Computed properties of Hf2TiMoO8 (C2/m)

Hf2TiMoO8 was derived from Hf2TiIrO8 (C2/m; itself made from IrO2 by substitution) by replacing Ir by Mo.

We optimised the atoms and lattice with plane-wave r2SCAN in VASP, keeping the symmetry. For comparison we relaxed it with PBEsol (VASP) and the machine-learned potential PET-OMat-S.

Computing times, on virtual CPUs of a shared AMD EPYC server
Method | k-points | One run
r2SCAN (VASP) | 6×6×6 | not given
PBEsol (VASP) | 6×6×6 | not given
HSE06 (VASP) | 3×3×4 | not given
PET-OMat-S | n/a | under 1 s on 1 CPU
PBEsol+DMFT (w2dynamics) | 8×6×6 | 24 min on 8 CPUs
One run is the wall time to compute the 12-atom cell from scratch, at fixed geometry with those k-points, plus any analysis of its bands, orbitals and charges, which differs between methods. DMFT's k-points and times are for primitive cells, which can have fewer atoms, and one run covers its bands and all the iterations of its loop.

r2SCAN often misses the gap of magnetic compounds like this one. The density of states is a broadened average over interpolated bands, and can be 20% or more from the value at the Fermi level itself. The spins were started parallel, and another order may lie lower.

Property | Method and value
Formation energy (eV/atom) | r2SCAN gives −3.251, PBEsol gives −3.012
Spin moment per atom (μB) | r2SCAN gives 0.17, PBEsol gives 0.17
Volume per atom (Å³) | r2SCAN gives 11.70, PBEsol gives 11.59, PET-OMat-S gives 12.04
Density of states within 0.4 eV of E_F (states/eV per atom) | r2SCAN gives 0.16, PBEsol gives 0.28

It has no band gap in r2SCAN, and the states at the Fermi level are mainly Mo d. Dynamical mean-field theory (PBEsol+DMFT in w2dynamics; U = 3.7 eV and J = 0.53 eV on Mo d; a static U of 8 eV on O p) describes the paramagnet at 600 K. Such results depend on U and J, and a gap is typically 0.6 eV off. The paramagnet is an insulator, whose states are 74% Mo d just below the gap and 73% just above. It has a gap of about 0.3 eV and unscreened d moments of up to 1.8 μB.

At 0 K, PET-OMat-S finds it unstable, with imaginary vibration at the zone centre (down to 160i cm⁻¹).

The crystal is monoclinic (C2/m). Its primitive cell in POSCAR format:
Hf2TiMoO8
1.0
2.1835 -5.2362 0.0105
5.6732 -0.0099 0.0105
-0.0284 0.0189 4.7286
O Ti Hf Mo
8 1 2 1
Direct
0.349 0.349 0.7038
0.6471 0.1641 0.1886
0.1484 0.1484 0.3032
0.3529 0.8359 0.8114
0.8516 0.8516 0.6968
0.1641 0.6471 0.1886
0.651 0.651 0.2962
0.8359 0.3529 0.8114
0.5 0.5 0
0.5 0 0.5
0 0.5 0.5
0 0 0